Relaxed structures: EuGe2

In EuGe2, every Eu atom was replaced by Ca, Sr, Y or La. Each began in the structure of EuGe2, and the atoms and the lattice relaxed within its symmetry.

EuGe2 (P6/mmm), spin-polarized, relaxed in r2SCAN (VASP):
{"group": "P6/mmm", "cell": {"a": 4.365, "c": 4.243}, "sites": [["Eu", "1a", 0, 0, 0], ["Ge", "2d", "1/3", "2/3", 0.5]]}

CaGe2 (P6/mmm), unstable to distortion according to a learned potential, relaxed in LDA (VASP):
{"group": "P6/mmm", "cell": {"a": 4.314, "c": 4.037}, "sites": [["Ca", "1a", 0, 0, 0], ["Ge", "2d", "1/3", "2/3", 0.5]]}

CaGe2 (P6/mmm), unstable to distortion according to a learned potential, relaxed in r2SCAN (VASP):
{"group": "P6/mmm", "cell": {"a": 4.387, "c": 4.198}, "sites": [["Ca", "1a", 0, 0, 0], ["Ge", "2d", "1/3", "2/3", 0.5]]}

SrGe2 (P6/mmm), relaxed in LDA (VASP):
{"group": "P6/mmm", "cell": {"a": 4.375, "c": 4.344}, "sites": [["Ge", "2d", "1/3", "2/3", 0.5], ["Sr", "1a", 0, 0, 0]]}

YGe2 (P6/mmm), unstable to distortion according to a learned potential, relaxed in LDA (VASP):
{"group": "P6/mmm", "cell": {"a": 4.305, "c": 3.808}, "sites": [["Ge", "2d", "1/3", "2/3", 0.5], ["Y", "1a", 0, 0, 0]]}

LaGe2 (P6/mmm), unstable to distortion according to a learned potential, relaxed in LDA (VASP):
{"group": "P6/mmm", "cell": {"a": 4.36, "c": 4.133}, "sites": [["Ge", "2d", "1/3", "2/3", 0.5], ["La", "1a", 0, 0, 0]]}

CaGe2 (P6/mmm), held on the lattice of EuGe2, relaxed in LDA (VASP):
{"group": "P6/mmm", "cell": {"a": 4.281, "c": 4.024}, "sites": [["Ca", "1a", 0, 0, 0], ["Ge", "2d", "1/3", "2/3", 0.5]]}

CaGe2 (P6/mmm), held on the lattice of EuGe2, relaxed in r2SCAN (VASP):
{"group": "P6/mmm", "cell": {"a": 4.365, "c": 4.242}, "sites": [["Ca", "1a", 0, 0, 0], ["Ge", "2d", "1/3", "2/3", 0.5]]}
